Crystal record: Sn2SSe2Te (P3m1)

Sn2SSe2Te was derived from Mo2SSe2Te (P3m1; itself made from MoS2 by substitution) by replacing Mo by Sn.

We optimised the atoms and lattice with plane-wave PBE+D3(BJ) in VASP, keeping the symmetry.

Computing times, on virtual CPUs of a shared server
Method | k-points | One run
PBE+D3(BJ) (VASP) | 12×12×3 | 2.5 min on 1 CPU
One run is the wall time to compute the 6-atom cell from scratch, at fixed geometry with those k-points, plus any analysis of its bands, orbitals and charges, which differs between methods.

A machine-learned potential finds that this structure, once disturbed, distorts and gains at least 152 meV per atom. The density of states is a broadened average over interpolated bands, and can be 20% or more from the value at the Fermi level itself. The formation energy's elemental references include the S8 molecule.

data_Sn2SSe2Te
_symmetry_space_group_name_H-M 'P3m1'
_symmetry_Int_Tables_number 156
_cell_length_a 3.826
_cell_length_b 3.826
_cell_length_c 12.214
_cell_angle_alpha 90
_cell_angle_beta 90
_cell_angle_gamma 120
loop_
_atom_site_label
_atom_site_fract_x
_atom_site_fract_y
_atom_site_fract_z
S1 0 0 0.119
Se1 0 0 0.4134
Se2 0.3333 0.6667 0.8937
Sn1 0.3333 0.6667 0.239
Sn2 0 0 0.7625
Te1 0.3333 0.6667 0.5725

Method | Formation energy (eV/atom) | Volume per atom (Å³) | Density of states at E_F (states/eV per atom)
PBE+D3(BJ) | −0.171 | 25.81 | 0.46

It has no band gap in PBE+D3(BJ), and the states at the Fermi level are mainly Se p and Te p.